Relaxed structures: Mo4Cr2CN5

Biaxial strain was applied to Mo4Cr2CN5 in the (0001) plane. Positive strain is tensile. The atoms and the rest of the lattice relaxed, so that the only stress is the imposed one.

Mo4Cr2CN5 (P3m1), -1.2% biaxial strain in the (0001) plane, relaxed in PBEsol (VASP):
{"group": "P3m1", "cell": {"a": 2.76, "c": 16.526}, "sites": [["C", "1a", 0, 0, 0.7345], ["Cr", "1b", "1/3", "2/3", 0.5062], ["Cr", "1b", "1/3", "2/3", 0.6591], ["Mo", "1b", "1/3", "2/3", 0.1707], ["Mo", "1b", "1/3", "2/3", 0.3444], ["Mo", "1b", "1/3", "2/3", 0.8225], ["Mo", "1b", "1/3", "2/3", 0.9968], ["N", "1a", 0, 0, 0.0839], ["N", "1a", 0, 0, 0.4318], ["N", "1c", "2/3", "1/3", 0.2579], ["N", "1c", "2/3", "1/3", 0.5819], ["N", "1c", "2/3", "1/3", 0.9102]]}

Mo4Cr2CN5 (P3m1), -2.4% biaxial strain in the (0001) plane, relaxed in PBEsol (VASP):
{"group": "P3m1", "cell": {"a": 2.727, "c": 16.651}, "sites": [["C", "1a", 0, 0, 0.7343], ["Cr", "1b", "1/3", "2/3", 0.5063], ["Cr", "1b", "1/3", "2/3", 0.659], ["Mo", "1b", "1/3", "2/3", 0.1707], ["Mo", "1b", "1/3", "2/3", 0.3445], ["Mo", "1b", "1/3", "2/3", 0.8224], ["Mo", "1b", "1/3", "2/3", 0.9965], ["N", "1a", 0, 0, 0.0839], ["N", "1a", 0, 0, 0.4322], ["N", "1c", "2/3", "1/3", 0.2582], ["N", "1c", "2/3", "1/3", 0.5822], ["N", "1c", "2/3", "1/3", 0.91]]}

Mo4Cr2CN5 (P3m1), -3.6% biaxial strain in the (0001) plane, relaxed in PBEsol (VASP):
{"group": "P3m1", "cell": {"a": 2.693, "c": 16.778}, "sites": [["C", "1a", 0, 0, 0.734], ["Cr", "1b", "1/3", "2/3", 0.5065], ["Cr", "1b", "1/3", "2/3", 0.6588], ["Mo", "1b", "1/3", "2/3", 0.1707], ["Mo", "1b", "1/3", "2/3", 0.3446], ["Mo", "1b", "1/3", "2/3", 0.8224], ["Mo", "1b", "1/3", "2/3", 0.9963], ["N", "1a", 0, 0, 0.0838], ["N", "1a", 0, 0, 0.4326], ["N", "1c", "2/3", "1/3", 0.2584], ["N", "1c", "2/3", "1/3", 0.5824], ["N", "1c", "2/3", "1/3", 0.9097]]}

Mo4Cr2CN5 (P3m1), -3.6% biaxial strain in the (0001) plane, other dimensions held, relaxed in PBEsol (VASP):
{"group": "P3m1", "cell": {"a": 2.693, "c": 16.408}, "sites": [["C", "1a", 0, 0, 0.7339], ["Cr", "1b", "1/3", "2/3", 0.5064], ["Cr", "1b", "1/3", "2/3", 0.6588], ["Mo", "1b", "1/3", "2/3", 0.1708], ["Mo", "1b", "1/3", "2/3", 0.3448], ["Mo", "1b", "1/3", "2/3", 0.8223], ["Mo", "1b", "1/3", "2/3", 0.9965], ["N", "1a", 0, 0, 0.0838], ["N", "1a", 0, 0, 0.4325], ["N", "1c", "2/3", "1/3", 0.2583], ["N", "1c", "2/3", "1/3", 0.5822], ["N", "1c", "2/3", "1/3", 0.9097]]}
